Trigonal Cu2GeSe3 from first principles

This crystal was modelled from Cu2GeSe3 (Imm2) by relaxing it anew from a structure of space group P31m.

How was it computed?
Structure relaxed by r2SCAN in our DFT code. Also run on that structure: the hybrid HSE06 (our DFT code). Relaxed separately: PBEsol (our DFT code) and the machine-learned potential PET-MAD-S 1.6.

Computing times, on virtual CPUs of a shared AMD EPYC server
Method | k-points | One run
r2SCAN (our DFT code) | 5×5×5 | 2 min on 1 CPU
PBEsol (our DFT code) | 5×5×5 | 71 s on 1 CPU
HSE06 (our DFT code) | 5×5×5 | 2.8 min on 8 CPUs
PET-MAD-S 1.6 | n/a | under 1 s on 1 CPU
One run is the wall time to compute the 12-atom cell from scratch, at fixed geometry with those k-points, plus any analysis of its bands, orbitals and charges, which differs between methods.

HSE06 tends to make a metal's bands too wide and its moments too large, so a GGA is often nearer to measurement. The density of states is a broadened average over interpolated bands, and can be 20% or more from the value at the Fermi level itself.

What does the calculation predict?
Property | r2SCAN | HSE06 | PBEsol | PET-MAD-S 1.6
Formation energy (eV/atom) | −0.213 | n/a | −0.157 | −0.218
Volume per atom (Å³) | 21.81 | n/a | 21.36 | 21.81
Bulk modulus (GPa) | n/a | n/a | n/a | 61
Density of states within 0.4 eV of E_F (states/eV per atom) | 0.44 | 0.27 | 0.46 | n/a

It has no band gap in r2SCAN, and the states at the Fermi level are mainly Se p and Cu d. It has none in HSE06 either. VdW-DF2 in the program VASP disagrees on the volume per atom, giving 25.25 Å³.

What has been measured?
A sample of this composition has been made, with a cell that fits Imm2 (quoted by Cho et al., 2011).

What is known of its stability?
At 0 K, PBEsol finds it unstable, with imaginary vibration at the zone centre (down to 54i cm⁻¹). In r2SCAN another structure, of space group Imm2, lies 82 meV/atom lower.

Where are the atoms?
Trigonal, P31m (No. 157), with a = 6.831 Å, c = 6.476 Å
Cu 1a (0, 0, 0.000), 3c (0, 0.3295, 0.465)
Ge 2b (1/3, 2/3, 0.998)
Se 1a (0, 0, 0.365), 2b (1/3, 2/3, 0.366), 3c (0, 0.3269, 0.841)